Crystal record: Nb12As3P (Fm-3)

This crystal was derived from V3P (Pm-3n) by replacing 75% of the P by As in an ordered pattern, then replacing V by Nb.

Method
The geometry is from r2SCAN (VASP, 500 eV cutoff) under symmetry constraints. Values from PBEsol (Quantum ESPRESSO), the machine-learned potential PET-MAD-S 1.6 and SG4 (VASP) follow a separate relaxation.

Computing times, on virtual CPUs of a shared Intel Xeon server
Method | k-points | One run
r2SCAN (VASP) | 6×6×6 | not given
PBEsol (Quantum ESPRESSO) | 6×6×6 | 3.5 min on 8 CPUs
SG4 (VASP) | 6×6×6 | not given
PET-MAD-S 1.6 | n/a | under 1 s on 1 CPU
One run is the wall time to compute the 16-atom cell from scratch, at fixed geometry with those k-points, plus any analysis of its bands, orbitals and charges, which differs between methods.

The formation energy's elemental references include orthorhombic P. SG4 is a GGA for solids, built on the semiclassical atom's expansion to fourth order. The density of states is a broadened average over interpolated bands, and can be 20% or more from the value at the Fermi level itself. A review of the runs doubts the density of states, as the average over energy may be far from the value at the Fermi level itself, and can even change the other way.

Properties
Formation energy (eV/atom): r2SCAN gives −0.450, PBEsol gives −0.442, PET-MAD-S 1.6 gives −0.456, SG4 gives −0.472
Volume per atom (Å³): r2SCAN gives 16.62, PBEsol gives 16.22, PET-MAD-S 1.6 gives 16.71, SG4 gives 16.20
Bulk modulus (GPa): PET-MAD-S 1.6 gives 149
Density of states within 0.4 eV of E_F (states/eV per atom): r2SCAN gives 0.61, PBEsol gives 0.65, SG4 gives 0.64

It has no band gap in r2SCAN, and the states at the Fermi level are mainly Nb d.

Stability
At 0 K, PET-MAD-S 1.6 finds no imaginary vibration at the zone centre.

Structure
data_Nb12As3P
_symmetry_space_group_name_H-M 'Fm-3'
_symmetry_Int_Tables_number 202
_cell_length_a 10.207
_cell_length_b 10.207
_cell_length_c 10.207
_cell_angle_alpha 90
_cell_angle_beta 90
_cell_angle_gamma 90
loop_
_atom_site_label
_atom_site_fract_x
_atom_site_fract_y
_atom_site_fract_z
As1 0.25 0.25 0.25
As2 0 0 0.5
P1 0 0 0
Nb1 0 0.2477 0.1245